Computed properties of RhCo2Ni8 (C2/m)

The starting structure is a calculated one from the Alexandria database (agm005883511).

Method
PBEsol: plane-wave DFT (VASP), gave the structure
PET-OMat-S: machine-learned potential, relaxed for itself
r2SCAN: meta-GGA DFT (VASP), at the PBEsol geometry
MS-B86bl: meta-GGA DFT (VASP), at the PBEsol geometry

Computing times, on virtual CPUs of a shared Intel Xeon server
Method | k-points | One run
PBEsol (VASP) | 10×6×10 | not given
r2SCAN (VASP) | 10×6×10 | not given
MS-B86bl (VASP) | 10×6×10 | not given
PET-OMat-S | n/a | under 1 s on 1 CPU
PBEsol+DMFT (w2dynamics) | 10×6×10 | 25 min on 16 CPUs
One run is the wall time to compute the 11-atom cell from scratch, at fixed geometry with those k-points, plus any analysis of its bands, orbitals and charges, which differs between methods. DMFT's k-points and times are for primitive cells, which can have fewer atoms, and one run covers its bands and all the iterations of its loop.

MS-B86bl is a meta-GGA “made simple”, meant for molecules on metals. The density of states is a broadened average over interpolated bands, and can be 20% or more from the value at the Fermi level itself. The spins were started parallel, and another order may lie lower.

Structure
The crystal is monoclinic (C2/m). Its primitive cell in fractional coordinates:
a, b, c = 3.488, 5.533, 6.563 Å; α, β, γ = 104.53°, 105.41°, 90°
Co 0.2731 0.3679 0.5462
Co 0.7269 0.6321 0.4538
Ni 0.0931 0.457 0.1862
Ni 0.9069 0.543 0.8138
Ni 0.1844 0.911 0.3688
Ni 0.8156 0.089 0.6312
Ni 0.3606 0.8109 0.7212
Ni 0.6394 0.1891 0.2788
Ni 0.4514 0.278 0.9028
Ni 0.5486 0.722 0.0972
Rh 0 0 0

Stability
At 0 K, PET-OMat-S finds no imaginary vibration in a supercell of 22 atoms.

Properties
Formation energy (eV/atom): PBEsol gives 0.009, PET-OMat-S gives 0.004
Spin moment per atom (μB): PBEsol gives 0.84, r2SCAN gives 0.94, MS-B86bl gives 0.91
Volume per atom (Å³): PBEsol gives 10.72, PET-OMat-S gives 11.14
Bulk modulus (GPa): PET-OMat-S gives 193
Density of states within 0.4 eV of E_F (states/eV per atom): PBEsol gives 1.34, r2SCAN gives 1.02, MS-B86bl gives 1.01

It has no band gap in PBEsol, and the states at the Fermi level are mainly Ni d. Dynamical mean-field theory (PBEsol+DMFT in w2dynamics; U = 7.3 eV and J = 0.88 eV on Co d; U = 8.5 eV and J = 0.93 eV on Ni d; U = 4.5 eV and J = 0.67 eV on Rh d) describes the paramagnet at 600 K. Such results depend on U and J. The paramagnet is a metal whose quasiparticles are damped, so its mass enhancement is rough. It has a mass enhancement of 2.4 and unscreened d moments of up to 1.2 μB.